Tb5FeSb9 (P4/n)

The starting structure is that of Zr5NiSb9 (P4/n), with Zr replaced by Tb, and Ni replaced by Fe.

VASP relaxed the atoms and the lattice in PBE, with PBE PAW potentials (Fe_pv, Sb, Tb_3), a 520 eV cutoff, Gaussian smearing of 0.1 eV and 3×3×3 k-points along the computed cell's own vectors. The spins are collinear and spin–orbit coupling is left out, so no moment has an orbital part. An atom's moment is the part within a sphere round it, so the atoms' moments needn't add up to the cell's. In a test, such moments on V to Ni lay typically 0.2 to 0.4 μB from measured ordered moments. In a test, a search of spin orders like the one below ended with antiparallel spins for three in four known antiferromagnets, and with parallel ones for seven in eight ferromagnets.

Computing times, on virtual CPUs of a shared Intel Xeon server
Method | k-points | Work | Runs | Total CPU time
PBE (VASP) | 3×3×3 | 1 cell of 30 atoms, relaxed | 6 | 14 h
A total includes any relaxation, mostly from another method's geometry, and further runs for band edges, spin states, other properties or references, whose cells and meshes can differ.

A machine-learned potential finds that the relaxed structure, once disturbed, distorts and gains about 51 meV per atom or more. The 4f electrons of Tb are frozen in the core, as in Tb³⁺, so no computed moment includes theirs. By Hund's rules the free ion has 9 μB, from spin and orbit together, and a crystal's field can lower that. The PBE formation energy is against the pure elements, each relaxed by the same method, and has no fitted corrections. In a test on known compounds, such values lay typically 0.05 eV per atom from measured enthalpies, and over 0.18 in one case of ten. It doesn't show whether the crystal is stable against other compounds.

Property | Method and value
Net spin moment of the 30-atom cell, without the 4f electrons of Tb | PBE gives 5.34 μB
Formation energy | PBE gives −0.599 eV/atom
Volume | PBE gives 27.14 Å³ per atom

In PBE the state given has parallel spins, and no gap or one of under 0.1 eV. Its spins started with sizes of 3 μB on Fe. The crystal was first relaxed from a start with parallel spins, and one other pattern of signs was then tried at that geometry. The first state is the one given. The other had antiparallel spins that cancel, and lay 15 meV per atom of Fe above it. An order that wasn't tried may lie lower. The relaxation kept the symmetry of the atoms and their starting spins. Any distortions of under 0.02 Å were then averaged out.

The crystal is tetragonal, P4/n (No. 85, origin choice 1), with a = 9.698 Å, c = 8.658 Å. These and the sites are of the conventional cell, and the computed one has 30 atoms.

Element | Site | Position | Spin moment in PBE, without the 4f electrons of Tb (μB)
Fe | 2a | 0, 0, 0 | 2.53
Sb | 8g | 0.2384, 0.4069, 0.0020 | −0.02
Sb | 2c | 0, 1/2, 0.3662 | 0.01
Sb | 8g | 0.0949, 0.1973, 2/3 | 0.01
Tb | 2c | 1/2, 0, 0.2679 | 0.02
Tb | 8g | 0.1012, 0.2070, 0.2964 | 0.01